Relaxed structures: SnGe12Si

In SnGe12Si, every Ge atom was replaced by C or Pb. Each began in the structure of SnGe12Si, and the atoms and the lattice relaxed within its symmetry.

SnC12Si (R3m), unstable to distortion according to a learned potential, relaxed in PBEsol (VASP):
{"group": "R3m", "cell": {"a": 2.655, "c": 51.702}, "sites": [["C", "3a", 0, 0, 0.1122], ["C", "3a", 0, 0, 0.1418], ["C", "3a", 0, 0, 0.2436], ["C", "3a", 0, 0, 0.2737], ["C", "3a", 0, 0, 0.406], ["C", "3a", 0, 0, 0.4356], ["C", "3a", 0, 0, 0.5673], ["C", "3a", 0, 0, 0.7004], ["C", "3a", 0, 0, 0.7291], ["C", "3a", 0, 0, 0.8184], ["C", "3a", 0, 0, 0.8477], ["C", "3a", 0, 0, 0.9493], ["Si", "3a", 0, 0, 0.5305], ["Sn", "3a", 0, 0, 0.9945]]}

SnPb12Si (R3m), unstable to distortion according to a learned potential, relaxed in PBEsol (VASP):
{"group": "R3m", "cell": {"a": 4.782, "c": 82.79}, "sites": [["Pb", "3a", 0, 0, 0.0361], ["Pb", "3a", 0, 0, 0.1392], ["Pb", "3a", 0, 0, 0.1756], ["Pb", "3a", 0, 0, 0.2867], ["Pb", "3a", 0, 0, 0.3228], ["Pb", "3a", 0, 0, 0.4319], ["Pb", "3a", 0, 0, 0.5711], ["Pb", "3a", 0, 0, 0.607], ["Pb", "3a", 0, 0, 0.716], ["Pb", "3a", 0, 0, 0.7518], ["Pb", "3a", 0, 0, 0.8553], ["Pb", "3a", 0, 0, 0.8913], ["Si", "3a", 0, 0, 0.4642], ["Sn", "3a", 0, 0, 0.001]]}
